Relaxed structures: MgSn5

One point defect at a time was put into MgSn5: Sn-on-Mg antisite; Sn vacancy (next to 2 Mg and 10 Sn). The perfect cell has 36 atoms. Its lattice was held, and the atoms relaxed.

MgSn5 (P-62m), relaxed in r2SCAN:
{"group": "P-62m", "cell": {"a": 5.717, "c": 5.486}, "sites": [["Mg", "1a", 0, 0, 0], ["Sn", "2c", "1/3", "2/3", 0], ["Sn", "3g", 0, 0.3243, 0.5]]}

A neutral Sn-on-Mg antisite in MgSn5 (P-62m), 36-atom cell, relaxed in r2SCAN:
{"group": "P-6m2", "cell": {"a": 9.902, "c": 10.972}, "sites": [["Mg", "1b", 0, 0, 0.5], ["Mg", "1c", "1/3", "2/3", 0], ["Mg", "1d", "1/3", "2/3", 0.5], ["Mg", "1e", "2/3", "1/3", 0], ["Mg", "1f", "2/3", "1/3", 0.5], ["Sn", "1a", 0, 0, 0], ["Sn", "6l", 0.3391, 0.0021, 0], ["Sn", "6m", 0.3347, 0.0002, 0.5], ["Sn", "6n", 0.2197, 0.1098, 0.2546], ["Sn", "6n", 0.2254, 0.4509, 0.2485], ["Sn", "6n", 0.5589, 0.1178, 0.2503]]}

A neutral Sn-on-Mg antisite in MgSn5 (P-62m), 36-atom cell, relaxed in PBEsol:
{"group": "P-6m2", "cell": {"a": 9.848, "c": 10.855}, "sites": [["Mg", "1b", 0, 0, 0.5], ["Mg", "1c", "1/3", "2/3", 0], ["Mg", "1d", "1/3", "2/3", 0.5], ["Mg", "1e", "2/3", "1/3", 0], ["Mg", "1f", "2/3", "1/3", 0.5], ["Sn", "1a", 0, 0, 0], ["Sn", "6l", 0.0011, 0.3373, 0], ["Sn", "6m", 0, 0.334, 0.5], ["Sn", "6n", 0.11, 0.22, 0.2531], ["Sn", "6n", 0.1164, 0.5582, 0.2504], ["Sn", "6n", 0.4496, 0.2248, 0.2492]]}

A neutral Sn vacancy (next to 2 Mg and 10 Sn) in MgSn5 (P-62m), 36-atom cell, relaxed in r2SCAN (doubtful: the cells may differ in a second way, such as a distortion that only some of them made, so their differences needn't come from the stated change):
{"group": "Amm2", "cell": {"a": 10.972, "b": 9.902, "c": 17.152}, "sites": [["Mg", "4c", 0.2483, 0, 0.3325], ["Mg", "4c", 0.2489, 0, 0.6635], ["Mg", "4c", 0.2502, 0, 0.9979], ["Sn", "2a", 0, 0, 0.2154], ["Sn", "2a", 0, 0, 0.5469], ["Sn", "2b", 0.5, 0, 0.2373], ["Sn", "2b", 0.5, 0, 0.5727], ["Sn", "2b", 0.5, 0, 0.9055], ["Sn", "4d", 0, 0.1581, 0.0391], ["Sn", "4d", 0, 0.1662, 0.7099], ["Sn", "4d", 0, 0.1708, 0.3777], ["Sn", "4e", 0.5, 0.1629, 0.4025], ["Sn", "4e", 0.5, 0.1636, 0.7405], ["Sn", "4e", 0.5, 0.164, 0.0692], ["Sn", "8f", 0.2376, 0.1596, 0.8294], ["Sn", "8f", 0.2492, 0.165, 0.1644], ["Sn", "8f", 0.2503, 0.1659, 0.4974]]}

A neutral Sn vacancy (next to 2 Mg and 10 Sn) in MgSn5 (P-62m), 36-atom cell, relaxed in PBEsol:
{"group": "Amm2", "cell": {"a": 10.855, "b": 9.848, "c": 17.058}, "sites": [["Mg", "4c", 0.2494, 0, 0.333], ["Mg", "4c", 0.2497, 0, 0.0005], ["Mg", "4c", 0.2502, 0, 0.667], ["Sn", "2a", 0, 0, 0.219], ["Sn", "2a", 0, 0, 0.5546], ["Sn", "2b", 0.5, 0, 0.2252], ["Sn", "2b", 0.5, 0, 0.5598], ["Sn", "2b", 0.5, 0, 0.8933], ["Sn", "4d", 0, 0.16, 0.0475], ["Sn", "4d", 0, 0.1637, 0.7203], ["Sn", "4d", 0, 0.1681, 0.3846], ["Sn", "4e", 0.5, 0.1641, 0.7252], ["Sn", "4e", 0.5, 0.1644, 0.0576], ["Sn", "4e", 0.5, 0.1661, 0.3896], ["Sn", "8f", 0.2431, 0.1628, 0.8346], ["Sn", "8f", 0.2485, 0.1682, 0.1665], ["Sn", "8f", 0.2501, 0.1662, 0.5003]]}
